Relaxed structures: Rb2Pd3Se4

In Rb2Pd3Se4, every Se atom was replaced by S or Te. Each began in the structure of Rb2Pd3Se4, and the atoms and the lattice relaxed within its symmetry.

Rb2Pd3Se4 (Fddd), relaxed in PBEsol (VASP):
{"group": "Fddd", "origin": 2, "cell": {"a": 6.344, "b": 11.072, "c": 27.015}, "sites": [["Pd", "8a", 0.125, 0.125, 0.125], ["Pd", "16g", 0.125, 0.125, 0.3745], ["Rb", "16g", 0.125, 0.125, 0.5504], ["Se", "32h", 0.1219, 0.2911, 0.0648]]}

Rb2Pd3S4 (Fddd), relaxed in PBEsol (VASP):
{"group": "Fddd", "origin": 2, "cell": {"a": 6.111, "b": 10.72, "c": 26.527}, "sites": [["Pd", "8a", 0.125, 0.125, 0.125], ["Pd", "16g", 0.125, 0.125, 0.3745], ["Rb", "16g", 0.125, 0.125, 0.5467], ["S", "32h", 0.1216, 0.2909, 0.0677]]}

Rb2Pd3Te4 (Fddd), held on the lattice of Rb2Pd3Se4, relaxed in PBEsol (VASP):
{"group": "Fddd", "origin": 2, "cell": {"a": 6.346, "b": 11.077, "c": 26.989}, "sites": [["Pd", "8a", 0.125, 0.125, 0.125], ["Pd", "16g", 0.125, 0.125, 0.3731], ["Rb", "16g", 0.125, 0.125, 0.5576], ["Te", "32h", 0.115, 0.2912, 0.0568]]}
